Crystal record: CrFeBSb (Pmn21)

CrFeBSb was modelled from CrFeBP (Pmn21; itself made from FeB by substitution) by replacing P by Sb.

Method
PBE: plane-wave DFT (VASP), gave the structure
PET-OMat-S: machine-learned potential, relaxed for itself
r2SCAN: meta-GGA DFT (VASP), at the PBE geometry

Computing times, on virtual CPUs of a shared server
Method | k-points | One run
PBE (VASP) | 10×6×8 | 3.9 min on 8 CPUs
r2SCAN (VASP) | 10×6×8 | 6.8 min on 12 CPUs
PET-OMat-S | n/a | under 1 s on 1 CPU
One run is the wall time to compute the 8-atom cell from scratch, at fixed geometry with those k-points, plus any analysis of its bands, orbitals and charges, which differs between methods.

The cell's proportions changed by 43% as it relaxed. A machine-learned potential finds that this structure, once disturbed, distorts and gains at least 24 meV per atom. The density of states is a broadened average over interpolated bands, and can be 20% or more from the value at the Fermi level itself. The spins were started parallel, and another order may lie lower.

Structure
The crystal is orthorhombic (Pmn21). Its primitive cell in JSON:
{"lattice_angstrom": [[3.1059, 0.0, 0.0], [0.0, 6.508, 0.0], [0.0, 0.0, 5.4485]], "species": ["B", "B", "Sb", "Sb", "Cr", "Cr", "Fe", "Fe"], "fractional": [[0.0, 0.6343, 0.7593], [0.5, 0.3657, 0.2593], [0.5, 0.8149, 0.1726], [0.0, 0.1851, 0.6726], [0.5, 0.8299, 0.6687], [0.0, 0.1701, 0.1687], [0.0, 0.5251, 0.3994], [0.5, 0.4749, 0.8994]]}

Properties
Method | Formation energy (eV/atom) | Spin moment per atom (μB) | Volume per atom (Å³) | Density of states at E_F (states/eV per atom)
PBE | 0.228 | 0.92 | 13.77 | 0.68
PET-OMat-S | 0.263 | n/a | 13.15 | n/a
r2SCAN | n/a | 1.06 | n/a | 0.40

It has no band gap in PBE, and the states at the Fermi level are mainly Cr d and Fe d. In Quantum ESPRESSO, PBE gives a density of states at E_F of 0.56 states/eV per atom.

Stability
At 0 K, PET-OMat-S finds it unstable against strain. In PBE it is unstable against its elements.